Relaxed structures: TiMoAlN

In TiMoAlN, one N atom in 8 (next to 6 Mo) was replaced by C, O or Cl. All runs used one cell of 32 atoms, in which the atoms and the lattice relaxed.

TiMoAlN (P-3m1), relaxed in r2SCAN:
{"group": "P-3m1", "cell": {"a": 2.913, "c": 13.972}, "sites": [["Al", "2d", "1/3", "2/3", 0.2527], ["Mo", "2d", "1/3", "2/3", 0.9038], ["N", "1a", 0, 0, 0], ["N", "1b", 0, 0, 0.5], ["Ti", "2d", "1/3", "2/3", 0.5856]]}

TiMoAlN (P-3m1), relaxed in PBEsol:
{"group": "P-3m1", "cell": {"a": 2.917, "c": 13.783}, "sites": [["Al", "2d", "1/3", "2/3", 0.7481], ["Mo", "2d", "1/3", "2/3", 0.094], ["N", "1a", 0, 0, 0], ["N", "1b", 0, 0, 0.5], ["Ti", "2d", "1/3", "2/3", 0.4147]]}

TiMoAlN (P-3m1), relaxed in HSE06:
{"group": "P-3m1", "cell": {"a": 2.897, "c": 13.915}, "sites": [["Al", "2d", "1/3", "2/3", 0.2523], ["Mo", "2d", "1/3", "2/3", 0.9043], ["N", "1a", 0, 0, 0], ["N", "1b", 0, 0, 0.5], ["Ti", "2d", "1/3", "2/3", 0.5853]]}

C substituting for N (next to 6 Mo) in TiMoAlN (P-3m1), 1 in 8, relaxed in r2SCAN:
{"group": "P-3m1", "cell": {"a": 5.876, "c": 13.818}, "sites": [["Al", "2d", "1/3", "2/3", 0.251], ["Al", "6i", 0.166, 0.332, 0.7485], ["C", "1a", 0, 0, 0], ["Mo", "2d", "1/3", "2/3", 0.9038], ["Mo", "6i", 0.1658, 0.3316, 0.0931], ["N", "1b", 0, 0, 0.5], ["N", "3e", 0, 0.5, 0], ["N", "3f", 0, 0.5, 0.5], ["Ti", "2d", "1/3", "2/3", 0.5857], ["Ti", "6i", 0.1666, 0.3332, 0.4141]]}

C substituting for N (next to 6 Mo) in TiMoAlN (P-3m1), 1 in 8, relaxed in PBEsol:
{"group": "P-3m1", "cell": {"a": 5.864, "c": 13.699}, "sites": [["Al", "2d", "1/3", "2/3", 0.251], ["Al", "6i", 0.1661, 0.3322, 0.7488], ["C", "1a", 0, 0, 0], ["Mo", "2d", "1/3", "2/3", 0.9053], ["Mo", "6i", 0.1663, 0.3325, 0.092], ["N", "1b", 0, 0, 0.5], ["N", "3e", 0, 0.5, 0], ["N", "3f", 0, 0.5, 0.5], ["Ti", "2d", "1/3", "2/3", 0.5853], ["Ti", "6i", 0.1666, 0.3332, 0.4146]]}

C substituting for N (next to 6 Mo) in TiMoAlN (P-3m1), 1 in 8, relaxed in HSE06:
{"group": "P-3m1", "cell": {"a": 5.855, "c": 13.725}, "sites": [["Al", "2d", "1/3", "2/3", 0.2502], ["Al", "6i", 0.1659, 0.3319, 0.7492], ["C", "1a", 0, 0, 0], ["Mo", "2d", "1/3", "2/3", 0.9045], ["Mo", "6i", 0.1662, 0.3324, 0.0919], ["N", "1b", 0, 0, 0.5], ["N", "3e", 0, 0.5, 0], ["N", "3f", 0, 0.5, 0.5], ["Ti", "2d", "1/3", "2/3", 0.5855], ["Ti", "6i", 0.1666, 0.3331, 0.4143]]}

O substituting for N (next to 6 Mo) in TiMoAlN (P-3m1), 1 in 8, relaxed in r2SCAN:
{"group": "P-3m1", "cell": {"a": 5.837, "c": 14.01}, "sites": [["Al", "2d", "1/3", "2/3", 0.2563], ["Al", "6i", 0.1672, 0.3344, 0.7471], ["Mo", "2d", "1/3", "2/3", 0.9028], ["Mo", "6i", 0.1799, 0.3598, 0.0993], ["N", "1b", 0, 0, 0.5], ["N", "3e", 0, 0.5, 0], ["N", "3f", 0, 0.5, 0.5], ["O", "1a", 0, 0, 0], ["Ti", "2d", "1/3", "2/3", 0.5843], ["Ti", "6i", 0.1666, 0.3331, 0.4146]]}

O substituting for N (next to 6 Mo) in TiMoAlN (P-3m1), 1 in 8, relaxed in PBEsol:
{"group": "P-3m1", "cell": {"a": 5.825, "c": 13.867}, "sites": [["Al", "2d", "1/3", "2/3", 0.255], ["Al", "6i", 0.1674, 0.3348, 0.7476], ["Mo", "2d", "1/3", "2/3", 0.9054], ["Mo", "6i", 0.1777, 0.3554, 0.0977], ["N", "1b", 0, 0, 0.5], ["N", "3e", 0, 0.5, 0], ["N", "3f", 0, 0.5, 0.5], ["O", "1a", 0, 0, 0], ["Ti", "2d", "1/3", "2/3", 0.5841], ["Ti", "6i", 0.1666, 0.3332, 0.415]]}

O substituting for N (next to 6 Mo) in TiMoAlN (P-3m1), 1 in 8, relaxed in HSE06:
{"group": "P-3m1", "cell": {"a": 5.817, "c": 13.931}, "sites": [["Al", "2d", "1/3", "2/3", 0.2564], ["Al", "6i", 0.1674, 0.3347, 0.7477], ["Mo", "2d", "1/3", "2/3", 0.903], ["Mo", "6i", 0.1821, 0.3641, 0.099], ["N", "1b", 0, 0, 0.5], ["N", "3e", 0, 0.5, 0], ["N", "3f", 0, 0.5, 0.5], ["O", "1a", 0, 0, 0], ["Ti", "2d", "1/3", "2/3", 0.5835], ["Ti", "6i", 0.1666, 0.3332, 0.4149]]}

Cl substituting for N (next to 6 Mo) in TiMoAlN (P-3m1), 1 in 8, relaxed in r2SCAN:
{"group": "P-3m1", "cell": {"a": 5.933, "c": 14.036}, "sites": [["Al", "2d", "1/3", "2/3", 0.2636], ["Al", "6i", 0.1686, 0.3372, 0.746], ["Cl", "1a", 0, 0, 0], ["Mo", "2d", "1/3", "2/3", 0.9025], ["Mo", "6i", 0.1907, 0.3815, 0.1062], ["N", "1b", 0, 0, 0.5], ["N", "3e", 0, 0.5, 0], ["N", "3f", 0, 0.5, 0.5], ["Ti", "2d", "1/3", "2/3", 0.5825], ["Ti", "6i", 0.166, 0.3321, 0.4159]]}

Cl substituting for N (next to 6 Mo) in TiMoAlN (P-3m1), 1 in 8, relaxed in PBEsol:
{"group": "P-3m1", "cell": {"a": 5.915, "c": 13.886}, "sites": [["Al", "2d", "1/3", "2/3", 0.2623], ["Al", "6i", 0.1689, 0.3379, 0.7467], ["Cl", "1a", 0, 0, 0], ["Mo", "2d", "1/3", "2/3", 0.9062], ["Mo", "6i", 0.1886, 0.3773, 0.1047], ["N", "1b", 0, 0, 0.5], ["N", "3e", 0, 0.5, 0], ["N", "3f", 0, 0.5, 0.5], ["Ti", "2d", "1/3", "2/3", 0.5822], ["Ti", "6i", 0.1661, 0.3322, 0.4162]]}

Cl substituting for N (next to 6 Mo) in TiMoAlN (P-3m1), 1 in 8, relaxed in HSE06:
{"group": "P-3m1", "cell": {"a": 5.905, "c": 13.969}, "sites": [["Al", "2d", "1/3", "2/3", 0.2635], ["Al", "6i", 0.1684, 0.3368, 0.7464], ["Cl", "1a", 0, 0, 0], ["Mo", "2d", "1/3", "2/3", 0.9021], ["Mo", "6i", 0.1914, 0.3829, 0.1055], ["N", "1b", 0, 0, 0.5], ["N", "3e", 0, 0.5, 0], ["N", "3f", 0, 0.5, 0.5], ["Ti", "2d", "1/3", "2/3", 0.5821], ["Ti", "6i", 0.166, 0.3321, 0.4162]]}
